Computed properties of Hf2Nb2TiC5 (R3m)

Hf2Nb2TiC5 was modelled from Hf2Nb2VC5 (R3m; itself made from HfC by substitution) by replacing V by Ti.

How was it computed?
The geometry is from PBEsol (420 eV cutoff) under symmetry constraints. Values from the machine-learned potential SevenNet-l3i5 follow a separate relaxation.

Computing times, on virtual CPUs of a shared Intel Xeon (Granite Rapids) server
Method | k-points | Work | Runs | Total CPU time
PBEsol | 12×12×12 | 4 cells of 10 atoms, relaxed | 32 | 2 h
SevenNet-l3i5 | n/a | 4 cells of 10 atoms, relaxed, some with phonons and elastic constants | 262 | 5.9 min
This crystal was computed as one of a series. A total includes any relaxation, mostly from another method's geometry, and further runs for band edges, spin states, other properties or references, whose cells and meshes can differ.

The formation energy's elemental references include diamond-cubic C. The density of states is a broadened average over interpolated bands, and can be 20% or more from the value at the Fermi level itself.

Where are the atoms?
The crystal is trigonal (R3m). Its primitive cell in fractional coordinates:
a, b, c = 3.171, 3.171, 13.054 Å; α, β, γ = 96.98°, 90°, 120°
C 0.2972 0.5944 0.8916
C 0.9013 0.8025 0.7038
C 0.5023 0.0047 0.507
C 0.0992 0.1984 0.2976
C 0.7001 0.4003 0.1004
Ti 0.5992 0.1985 0.7977
Nb 0.2021 0.4043 0.6064
Nb 0.3996 0.7991 0.1987
Hf 0.9981 0.9963 0.9944
Hf 0.8008 0.6016 0.4024

What does the calculation predict?
Method | Formation energy (eV/atom) | Volume per atom (Å³) | Bulk modulus (GPa) | Density of states at E_F (states/eV per atom)
PBEsol | −0.849 | 11.25 | n/a | 0.30
SevenNet-l3i5 | −0.810 | 11.61 | 259 | n/a

It has no band gap in PBEsol, and the states at the Fermi level are mainly Nb d and C p.

What is known of its stability?
At 0 K, SevenNet-l3i5 finds no imaginary vibration in a supercell of 40 atoms.